Monoclinic MgCdC3 from first principles

MgCdC3 was derived from Mg2C3 (C2/m) by making a 2 + 2 superlattice of Mg and Cd (010) planes.

How was it computed?
The geometry is from r2SCAN (VASP, 520 eV cutoff) under symmetry constraints. Single-point runs followed with the hybrid HSE06 (VASP). Values from PBEsol (VASP) follow a separate relaxation.

Computing times, on virtual CPUs of a shared AMD EPYC server
Method | k-points | One run
r2SCAN (VASP) | 7×7×4 | 4 min on 8 CPUs
PBEsol (VASP) | 7×7×4 | 3.6 min on 4 CPUs
HSE06 (VASP) | 4×4×2 | 31 min on 16 CPUs
One run is the wall time to compute the 20-atom cell from scratch, at fixed geometry with those k-points, plus any analysis of its bands, orbitals and charges, which differs between methods.

A machine-learned potential finds that this structure, once disturbed, distorts and gains at least 24 meV per atom. The formation energy's elemental references include diamond-cubic C. Optical values are for the mean permittivity over polarisations, from direct transitions, broadened by 0.1 eV or more, and lack excitons, local fields and phonons. They have a k-mesh of their own (10×10×6), which can leave them a few per cent off. The onset of absorption is not the band gap. In tests on known crystals, it was typically 23% too low in PBEsol and 8% too low in r2SCAN.

Where are the atoms?
The crystal is monoclinic (P2/c). Its primitive cell in fractional coordinates:
a, b, c = 5.139, 5.229, 9.447 Å; α, β, γ = 90°, 90°, 107.77°
C 0 0 0.0105
C 0 0 0.49
C 0.5 0 0.26
C 0.5 0 0.7395
C 0.2066 0.2262 0.01
C 0.1963 0.235 0.4914
C 0.6963 0.235 0.2586
C 0.7066 0.2262 0.74
C 0.7934 0.7738 0.01
C 0.8037 0.765 0.4914
C 0.3037 0.765 0.2586
C 0.2934 0.7738 0.74
Cd 0.3192 0.7006 0.0025
Cd 0.8192 0.7006 0.7475
Cd 0.6808 0.2994 0.0025
Cd 0.1808 0.2994 0.7475
Mg 0.3191 0.6908 0.4969
Mg 0.8191 0.6908 0.2531
Mg 0.6809 0.3092 0.4969
Mg 0.1809 0.3092 0.2531

What does the calculation predict?
Method | Band gap (eV) | Formation energy (eV/atom) | Volume per atom (Å³) | Onset of strong absorption (10 per μm), in eV
r2SCAN | 0.40 | 0.482 | 12.09 | 1.77
HSE06 | 0.82 | n/a | n/a | n/a
PBEsol | 0.05 | 0.626 | 11.90 | 1.52

In r2SCAN the gap is indirect; the valence edge is mainly C p; the conduction edge is mainly Cd s.

What is known of its stability?
In r2SCAN it is unstable against its elements.